Relaxed structures: Sc2SeTe

In Sc2SeTe, a fraction x of the Te atoms was replaced by O. Every composition used one cell of 12 atoms with 3 of these sites, and the atoms and the lattice relaxed.

Sc2SeTe (C2/m), relaxed in r2SCAN:
{"group": "C2/m", "cell": {"a": 6.928, "b": 4.003, "c": 6.983, "beta": 109.33}, "sites": [["Sc", "4i", 0.2367, 0.5, 0.2103], ["Se", "2a", 0, 0, 0], ["Te", "2d", 0, 0.5, 0.5]]}

Sc2SeTe (C2/m), relaxed in PBEsol:
{"group": "C2/m", "cell": {"a": 6.828, "b": 3.945, "c": 6.909, "beta": 109.25}, "sites": [["Sc", "4i", 0.2368, 0.5, 0.2106], ["Se", "2a", 0, 0, 0], ["Te", "2d", 0, 0.5, 0.5]]}

Sc2SeTe (C2/m), relaxed in r2SCAN+D3(BJ):
{"group": "C2/m", "cell": {"a": 6.88, "b": 3.975, "c": 6.939, "beta": 109.31}, "sites": [["Sc", "4i", 0.2368, 0.5, 0.2109], ["Se", "2a", 0, 0, 0], ["Te", "2d", 0, 0.5, 0.5]]}

Sc2SeTe (C2/m), relaxed in HSE06:
{"group": "C2/m", "cell": {"a": 6.894, "b": 3.981, "c": 6.964, "beta": 109.28}, "sites": [["Sc", "4i", 0.236, 0.5, 0.2083], ["Se", "2a", 0, 0, 0], ["Te", "2d", 0, 0.5, 0.5]]}

Sc2SeTe (C2/m), relaxed in HSE12s:
{"group": "C2/m", "cell": {"a": 6.892, "b": 3.981, "c": 6.96, "beta": 109.29}, "sites": [["Sc", "4i", 0.236, 0.5, 0.2085], ["Se", "2a", 0, 0, 0], ["Te", "2d", 0, 0.5, 0.5]]}

Sc6Se3Te2O (C2/m), relaxed in PBEsol:
{"group": "C2/m", "cell": {"a": 6.736, "b": 11.719, "c": 6.412, "beta": 109.91}, "sites": [["O", "2d", 0, 0.5, 0.5], ["Sc", "4i", 0.1949, 0.5, 0.2268], ["Sc", "8j", 0.2021, 0.3695, 0.7296], ["Se", "2a", 0, 0, 0], ["Se", "4g", 0, 0.3137, 0], ["Te", "4h", 0, 0.1645, 0.5]]}

Sc6Se3Te2O (C2/m), relaxed in r2SCAN+D3(BJ):
{"group": "C2/m", "cell": {"a": 6.738, "b": 11.75, "c": 6.534, "beta": 110.03}, "sites": [["O", "2d", 0, 0.5, 0.5], ["Sc", "4i", 0.1997, 0.5, 0.2113], ["Sc", "8j", 0.2001, 0.3702, 0.732], ["Se", "2a", 0, 0, 0], ["Se", "4g", 0, 0.3115, 0], ["Te", "4h", 0, 0.1638, 0.5]]}

Sc6Se3Te2O (C2/m), relaxed in HSE06:
{"group": "C2/m", "cell": {"a": 6.763, "b": 11.802, "c": 6.559, "beta": 110.09}, "sites": [["O", "2d", 0, 0.5, 0.5], ["Sc", "4i", 0.2001, 0.5, 0.2057], ["Sc", "8j", 0.1973, 0.3713, 0.7318], ["Se", "2a", 0, 0, 0], ["Se", "4g", 0, 0.3104, 0], ["Te", "4h", 0, 0.1637, 0.5]]}

Sc6Se3Te2O (C2/m), relaxed in HSE12s:
{"group": "C2/m", "cell": {"a": 6.748, "b": 11.786, "c": 6.591, "beta": 110.32}, "sites": [["O", "2d", 0, 0.5, 0.5], ["Sc", "4i", 0.2027, 0.5, 0.2007], ["Sc", "8j", 0.1967, 0.3719, 0.7322], ["Se", "2a", 0, 0, 0], ["Se", "4g", 0, 0.3092, 0], ["Te", "4h", 0, 0.1634, 0.5]]}

Sc6Se3TeO2 (C2/m), relaxed in PBEsol:
{"group": "C2/m", "cell": {"a": 6.321, "b": 10.906, "c": 6.424, "beta": 109.38}, "sites": [["O", "4h", 0, 0.1678, 0.5], ["Sc", "4i", 0.1864, 0, 0.7019], ["Sc", "8j", 0.2378, 0.1909, 0.29], ["Se", "2a", 0, 0, 0], ["Se", "4g", 0, 0.3464, 0], ["Te", "2d", 0, 0.5, 0.5]]}

Sc6Se3TeO2 (C2/m), relaxed in r2SCAN+D3(BJ):
{"group": "C2/m", "cell": {"a": 6.36, "b": 10.985, "c": 6.451, "beta": 109.42}, "sites": [["O", "4h", 0, 0.1673, 0.5], ["Sc", "4i", 0.1882, 0, 0.7027], ["Sc", "8j", 0.2398, 0.1903, 0.292], ["Se", "2a", 0, 0, 0], ["Se", "4g", 0, 0.3436, 0], ["Te", "2d", 0, 0.5, 0.5]]}

Sc2SeO (started in R-3m), relaxed in r2SCAN+D3(BJ):
{"group": "C2/m", "cell": {"a": 5.953, "b": 3.437, "c": 6.218, "beta": 108.61}, "sites": [["O", "2d", 0, 0.5, 0.5], ["Sc", "4i", 0.2295, 0, 0.6885], ["Se", "2a", 0, 0, 0]]}

Sc2SeO (started in R-3m), relaxed in HSE12s:
{"group": "C2/m", "cell": {"a": 5.946, "b": 3.434, "c": 6.254, "beta": 108.48}, "sites": [["O", "2d", 0, 0.5, 0.5], ["Sc", "4i", 0.2294, 0, 0.688], ["Se", "2a", 0, 0, 0]]}
